Sc2LuAlO6 (R3)

This crystal was built from Sc2InAlO6 (R3; itself made from In2O3 by substitution) by replacing In by La, then replacing La by Lu.

Method
Structure relaxed by PBE in the program VASP. Relaxed separately: the machine-learned potential MACE-MPA-0.

Computing times, on virtual CPUs of a shared server
Method | k-points | One run
PBE (VASP) | 6×6×6 | 2.3 min on 1 CPU
MACE-MPA-0 | n/a | under 1 s on 1 CPU
One run is the wall time to compute the 10-atom cell from scratch, at fixed geometry with those k-points, plus any analysis of its bands, orbitals and charges, which differs between methods.

PBE (VASP): With the Lu_3 pseudopotential, Lu's bonds to O and F come out up to about 1% shorter than in all-electron runs with the same functional, and volumes up to 4% smaller. In PBE, the conduction edge lies off the points of symmetry and was only roughly located, which at times puts the electron mass 10% or more off.

Structure
{"space_group": "R3 (No. 146, hexagonal axes)", "abc_angstrom": [5.301, 5.301, 14.178], "angles": [90, 90, 120], "sites": [["O", "9b", 0.2802, 0.2865, 0.2551], ["O", "9b", 0.3638, 0.0029, 0.0811], ["Al", "3a", 0, 0, 0.3484], ["Sc", "3a", 0, 0, 0.1388], ["Sc", "3a", 0, 0, 0.6453], ["Lu", "3a", 0, 0, 0.8592]]}

Lu has 6 O at 2.13 to 2.31 Å; Sc has 6 O at 2.06 to 2.23 Å; Al has 6 O at 1.95 to 2.00 Å.

Stability
At 0 K, MACE-MPA-0 finds no imaginary vibration in a supercell of 80 atoms.

Properties
Property | PBE | MACE-MPA-0
Band gap (eV) | 4.47 | n/a
Formation energy (eV/atom) | −3.375 | −3.530
Volume per atom (Å³) | 11.50 | 11.51
Bulk modulus (GPa) | n/a | 179
Harmonic-mean electron mass (m_e) | 1.978 | n/a

In PBE the gap is indirect; the valence edge is mainly O p; the conduction edge is mainly Sc d.